Relaxed structures: Au4CuGa

In Au4CuGa, every Ga atom was replaced by Al, Si or Sn. Each began in the structure of Au4CuGa, and the atoms and the lattice relaxed within its symmetry.

Au4CuAl (Cmmm), relaxed in PBEsol:
{"group": "Cmmm", "cell": {"a": 4.094, "b": 11.178, "c": 4.094}, "sites": [["Al", "2c", 0, 0.5, 0.5], ["Au", "4i", 0, 0.3445, 0], ["Au", "4j", 0, 0.1527, 0.5], ["Cu", "2a", 0, 0, 0]]}

Au4CuSi (Cmmm), unstable to distortion according to a learned potential, relaxed in PBEsol:
{"group": "Cmmm", "cell": {"a": 4.152, "b": 10.744, "c": 4.174}, "sites": [["Au", "4i", 0, 0.3457, 0], ["Au", "4j", 0, 0.151, 0.5], ["Cu", "2a", 0, 0, 0], ["Si", "2c", 0, 0.5, 0.5]]}

Au4CuSn (Cmmm), relaxed in PBEsol:
{"group": "Cmmm", "cell": {"a": 4.167, "b": 11.778, "c": 4.143}, "sites": [["Au", "4i", 0, 0.3356, 0], ["Au", "4j", 0, 0.1604, 0.5], ["Cu", "2a", 0, 0, 0], ["Sn", "2c", 0, 0.5, 0.5]]}

Au4CuSi (Cmmm), held on the lattice of Au4CuGa, relaxed in r2SCAN:
{"group": "Cmmm", "cell": {"a": 4.11, "b": 11.36, "c": 4.147}, "sites": [["Au", "4i", 0, 0.3457, 0], ["Au", "4j", 0, 0.1493, 0.5], ["Cu", "2a", 0, 0, 0], ["Si", "2c", 0, 0.5, 0.5]]}

Au4CuSi (Cmmm), held on the lattice of Au4CuGa, relaxed in PBEsol:
{"group": "Cmmm", "cell": {"a": 4.056, "b": 11.357, "c": 4.102}, "sites": [["Au", "4i", 0, 0.3443, 0], ["Au", "4j", 0, 0.1505, 0.5], ["Cu", "2a", 0, 0, 0], ["Si", "2c", 0, 0.5, 0.5]]}
